Relaxed structures: Si6Ge5C

The amount of P in Si6Ge5C was varied, by putting it in place of one Ge atom (site 1 of 3) in cells of 36 and 12 atoms. In each cell the atoms and the lattice relaxed.

Si6Ge5C (Cm), relaxed in LAK (VASP):
{"group": "Cm", "cell": {"a": 6.611, "b": 11.479, "c": 6.607, "beta": 109.22}, "sites": [["C", "2a", 0.3339, 0.5, 0.4972], ["Ge", "2a", 0.3307, 0, 0.9999], ["Ge", "4b", 0.3338, 0.342, 0.9998], ["Ge", "4b", 0.3341, 0.1692, 0.5012], ["Si", "2a", 0.0078, 0.5, 0.3928], ["Si", "2a", 0.4408, 0.5, 0.8206], ["Si", "4b", 0.442, 0.3599, 0.3872], ["Si", "4b", 0.4586, 0.1695, 0.8816]]}

Si6Ge5C (Cm), relaxed in LDA (CP2K):
{"group": "Cm", "cell": {"a": 6.452, "b": 11.214, "c": 6.45, "beta": 109.15}, "sites": [["C", "2a", 0.3336, 0.5, 0.4967], ["Ge", "2a", 0.329, 0, 0.0007], ["Ge", "4b", 0.3342, 0.3426, 0.0003], ["Ge", "4b", 0.3345, 0.1697, 0.5006], ["Si", "2a", 0.0082, 0.5, 0.3935], ["Si", "2a", 0.4399, 0.5, 0.8193], ["Si", "4b", 0.4427, 0.3601, 0.3867], ["Si", "4b", 0.4583, 0.1696, 0.8823]]}

P substituting for Ge (site 1 of 3) in Si6Ge5C (Cm), 6.67% P, relaxed in r2SCAN (VASP):
36
Lattice="-2.6319 8.012 -0.0033 -2.6283 0.0045 -8.0093 -10.5373 -0.0032 0.008" pbc="T T T"
Ge -10.504 2.691 -7.997
P -13.168 0.092 -7.93
Si -4.125 1.51 -6.861
Si -6.417 3.775 -6.894
Si -9.171 6.63 -6.67
Si -11.817 4.04 -6.627
Si -9.387 1.155 -6.494
Si -14.362 6.907 -6.5
C -10.583 0.017 -5.379
Ge -13.158 2.606 -5.404
Ge -5.296 5.332 -5.377
Ge -7.909 2.685 -5.314
Ge -7.851 8.002 -5.333
Ge -10.531 5.411 -5.242
Si -11.71 1.13 -4.23
Si -12.069 6.878 -4.222
Si -6.541 1.351 -3.957
Si -3.913 3.998 -4.019
Si -9.063 4.213 -3.785
Si -6.743 6.481 -3.799
Ge -10.556 2.629 -2.677
C -7.915 5.34 -2.668
Ge -13.112 5.365 -2.663
Ge -10.554 7.928 -2.744
Ge -2.631 0.032 -2.638
Ge -5.259 2.754 -2.597
Si -9.072 6.469 -1.564
Si -6.777 4.203 -1.53
Si -9.201 1.279 -1.304
Si -3.882 6.716 -1.271
Si -3.803 1.554 -1.133
Si -12.023 3.806 -1.149
Ge -5.243 5.264 -0.054
C -2.623 2.643 -0.01
Ge -10.557 5.361 0.002
Ge -7.908 7.981 -0.02

P substituting for Ge (site 1 of 3) in Si6Ge5C (Cm), 6.67% P, relaxed in PBEsol (GPAW):
36
Lattice="-2.6321 8.027 -0.003 -2.628 0.0044 -8.0247 -10.5381 -0.0032 0.0087" pbc="T T T"
Ge -10.492 2.7 -8.011
P -13.168 0.099 -7.937
Si -4.129 1.517 -6.88
Si -6.415 3.768 -6.914
Si -9.165 6.639 -6.683
Si -11.814 4.053 -6.637
Si -9.392 1.148 -6.499
Si -14.369 6.926 -6.511
C -10.59 0.017 -5.396
Ge -13.157 2.608 -5.416
Ge -5.305 5.339 -5.393
Ge -7.915 2.692 -5.323
Ge -7.84 8.017 -5.341
Ge -10.529 5.427 -5.242
Si -11.712 1.123 -4.243
Si -12.082 6.903 -4.245
Si -6.536 1.357 -3.962
Si -3.908 4.011 -4.028
Si -9.063 4.223 -3.782
Si -6.746 6.483 -3.795
Ge -10.557 7.937 -2.756
Ge -10.561 2.628 -2.684
Ge -13.097 5.38 -2.667
C -7.918 5.351 -2.674
Ge -2.635 0.034 -2.639
Ge -5.256 2.767 -2.595
Si -9.074 6.474 -1.575
Si -6.785 4.221 -1.541
Si -9.197 1.279 -1.303
Si -3.872 6.735 -1.267
Si -3.804 1.561 -1.126
Si -12.028 3.802 -1.142
Ge -5.238 5.266 -0.059
C -2.623 2.644 -0.01
Ge -10.565 5.376 0.002
Ge -7.914 7.992 -0.023

P substituting for Ge (site 1 of 3) in Si6Ge5C (Cm), 6.67% P, relaxed in LDA (CP2K):
36
Lattice="-2.6032 7.9223 -0.0024 -2.5995 0.0036 -7.9193 -10.4173 -0.0015 0.0065" pbc="T T T"
Ge -10.382 2.662 -7.907
P -13.018 0.093 -7.841
Si -4.082 1.5 -6.783
Si -6.349 3.729 -6.818
Si -11.682 3.996 -6.552
Si -9.065 6.555 -6.595
Si -9.282 1.138 -6.419
Si -14.201 6.827 -6.425
C -10.465 0.016 -5.32
Ge -13.008 2.579 -5.345
Ge -7.822 2.655 -5.252
Ge -5.241 5.268 -5.317
Ge -7.761 7.914 -5.273
Ge -10.411 5.353 -5.184
Si -11.58 1.117 -4.185
Si -11.933 6.805 -4.182
Si -3.868 3.953 -3.973
Si -6.465 1.338 -3.912
Si -6.668 6.406 -3.752
Si -8.963 4.167 -3.742
Ge -10.434 7.839 -2.718
Ge -2.603 0.033 -2.605
Ge -10.438 2.597 -2.648
Ge -5.2 2.727 -2.567
Ge -12.96 5.308 -2.636
C -7.828 5.282 -2.639
Si -6.701 4.16 -1.516
Si -8.973 6.397 -1.549
Si -9.088 1.268 -1.295
Si -3.839 6.638 -1.258
Si -3.763 1.539 -1.119
Si -11.887 3.762 -1.134
Ge -5.184 5.204 -0.054
C -2.596 2.614 -0.01
Ge -10.44 5.304 0.003
Ge -7.821 7.889 -0.02

P substituting for Ge (site 1 of 3) in Si6Ge5C (Cm), 20% P, relaxed in r2SCAN (VASP):
12
Lattice="5.207 2.6676 -2.6844 -5.2162 2.7233 -2.6469 2.5683 5.3055 2.585" pbc="T T T"
P 0.007 5.49 -5.234
Si 1.423 4.235 -3.839
Ge -0.033 7.967 -2.772
C 2.565 5.346 -2.746
Ge -2.537 5.394 -2.64
Si 3.665 4.174 -1.611
Si 1.417 6.459 -1.63
Si -1.495 3.822 -1.156
Ge 2.529 7.978 -0.106
Ge -0.014 5.362 -0.037
Si 3.872 6.611 1.278
Si 1.344 4.05 1.359

P substituting for Ge (site 1 of 3) in Si6Ge5C (Cm), 20% P, relaxed in PBEsol (GPAW):
12
Lattice="5.1992 2.6765 -2.6971 -5.2006 2.7229 -2.6539 2.5659 5.3154 2.5925" pbc="T T T"
P 0.017 5.514 -5.246
Si 1.414 4.247 -3.853
C 2.563 5.347 -2.763
Ge -0.02 7.978 -2.785
Ge -2.505 5.408 -2.643
Si 3.657 4.194 -1.624
Si 1.419 6.452 -1.647
Si 1.311 1.314 -1.308
Si -1.489 3.808 -1.152
Ge 2.522 7.983 -0.118
Ge -0.02 5.373 -0.04
Si 1.351 4.068 1.37

P substituting for Ge (site 1 of 3) in Si6Ge5C (Cm), 20% P, relaxed in LAK (VASP):
12
Lattice="5.2724 2.6959 -2.7147 -5.2856 2.7595 -2.6773 2.5978 5.3615 2.6088" pbc="T T T"
P 0.002 5.549 -5.297
Si 1.446 4.292 -3.886
C 2.596 5.416 -2.782
Ge -0.044 8.058 -2.808
Ge -2.587 5.452 -2.671
Si 1.439 6.541 -1.654
Si 3.71 4.205 -1.642
Si -1.521 3.876 -1.171
Ge 2.563 8.07 -0.104
Ge -0.006 5.421 -0.041
Si 3.903 6.67 1.295
Si 1.361 4.095 1.378

P substituting for Ge (site 1 of 3) in Si6Ge5C (Cm), 20% P, relaxed in LDA (CP2K):
12
Lattice="5.148 2.6393 -2.6544 -5.1459 2.6763 -2.614 2.5449 5.2536 2.5718" pbc="T T T"
P 0.017 5.42 -5.176
Si 1.41 4.178 -3.785
C 2.543 5.276 -2.706
Ge -0.013 7.868 -2.73
Ge -2.495 5.323 -2.603
Si 3.633 4.135 -1.58
Si 1.411 6.374 -1.6
Si -1.465 3.764 -1.13
Ge 2.504 7.884 -0.092
Ge -0.016 5.305 -0.025
Si 3.847 6.548 1.273
Si 1.333 4.009 1.351
